Relaxed structures: Sc2InN3

Films of Sc2InN3 with (10-10) faces were cut to different thicknesses. Each has the bulk's composition, and bare surfaces. Indices refer to the conventional cell of the ordered crystal (P-3m1). On the cubic axes of the simpler crystal in which Sc and In aren't told apart, (10-10) is of the type {211}. The in-plane lattice was held at the bulk's, and all atoms relaxed.

The (10-10) surface of Sc2InN3 (P-3m1), 5.6 Å film, relaxed in PBEsol (VASP):
12
Lattice="3.2218 0 0 0 7.7788 0 0 0 17.6449" pbc="T T F"
N 0 2.777 6.602
Sc 0 6.601 6.809
In 1.611 3.838 7.345
N 1.611 7.667 7.409
Sc 0 1.422 8.138
N 0 5.345 8.346
N 1.611 2.434 9.299
Sc 1.611 6.357 9.506
N 0 0.111 10.236
In 0 3.941 10.3
Sc 1.611 1.178 10.836
N 1.611 5.002 11.043

The (10-10) surface of Sc2InN3 (P-3m1), 11.1 Å film, relaxed in PBEsol (VASP):
24
Lattice="3.2218 0 0 0 7.7788 0 0 0 23.2187" pbc="T T F"
N 0 2.74 6.572
Sc 0 6.656 6.78
In 1.611 3.845 7.26
N 1.611 7.698 7.431
Sc 0 1.496 8.202
N 0 5.357 8.289
N 1.611 2.537 9.288
Sc 1.611 6.547 9.375
In 0 3.904 10.188
N 0 7.778 10.252
Sc 1.611 1.286 11.102
N 1.611 5.24 11.128
N 0 2.539 12.09
Sc 0 6.493 12.117
N 1.611 0.001 12.967
In 1.611 3.875 13.031
Sc 0 1.232 13.843
N 0 5.242 13.93
N 1.611 2.421 14.93
Sc 1.611 6.283 15.016
N 0 0.081 15.788
In 0 3.934 15.959
Sc 1.611 1.123 16.439
N 1.611 5.039 16.647
